Orthorhombic Ni2BiSbO8 from first principles

Ni2BiSbO8 was derived from NiBiO4 (I41md) by replacing 50% of the Bi by Sb in an ordered pattern.

Structure relaxed by r2SCAN in our DFT code. Relaxed separately: PBEsol (our DFT code) and the machine-learned potential CHGNet 0.3.0.

Computing times, on virtual CPUs of a shared AMD EPYC server
Method | k-points | One run
r2SCAN (our DFT code) | 7×7×7 | 2.8 min on 2 CPUs
r2SCAN (VASP) | 7×7×7 | not given
PBEsol (our DFT code) | 7×7×7 | 2.7 min on 1 CPU
rMS-RPBEl (VASP) | 7×7×7 | not given
r2SCAN (our DFT code, second run) | 7×7×7 | 2.2 min on 1 CPU
HISS (our DFT code) | 7×7×7 | 6.4 min on 12 CPUs
HSE06 (our DFT code) | 7×7×7 | 4 min on 12 CPUs
CHGNet 0.3.0 | n/a | under 1 s on 1 CPU
One run is the wall time to compute the 12-atom cell from scratch, at fixed geometry with those k-points, plus any analysis of its bands, orbitals and charges, which differs between methods.

r2SCAN tends to overstate a metal's moments. r2SCAN often misses the gap of magnetic compounds like this one. Bulk Ni2BiSbO8 was computed with parallel spins. At its relaxed geometry under PBEsol, the lower of two antiparallel starts ends within 15 meV per magnetic atom, so the true order is left open. That test may not hold for r2SCAN, which finds much larger moments.

The crystal is orthorhombic (Imm2). Its primitive cell in extended XYZ format, in Å:
12
Lattice="-3.3328 3.2799 3.0365 3.3328 -3.2799 3.0365 3.3328 3.2799 -3.0365" pbc="T T T"
O 0 1.989 1.625
O 1.246 0 0.018
O 0 4.571 1.625
O 5.419 0 0.018
O 3.333 -1.279 1.395
O 1.219 0 2.983
O 3.333 1.279 1.395
O 2.113 3.28 -0.054
Ni 0 0 1.478
Ni 0 3.28 2.993
Sb 0 0 4.549
Bi 0 3.28 0.006

Property | r2SCAN | PBEsol | CHGNet 0.3.0
Formation energy (eV/atom) | −1.111 | −0.954 | n/a
Spin moment per atom (μB) | 0.17 | 0.15 | n/a
Volume per atom (Å³) | 11.06 | 11.03 | 11.74
Bulk modulus (GPa) | n/a | n/a | 115

It has no band gap in r2SCAN, and the states at the Fermi level are mainly O p and Ni d. PBEsol+DMFT in the program w2dynamics has no result, as its Monte Carlo chains stayed in different states.

At 0 K, CHGNet 0.3.0 finds no imaginary vibration at the zone centre. Its r2SCAN energy of mixing from NiBiO4 and NiSbO4 in the I41md structure is +6 meV/atom.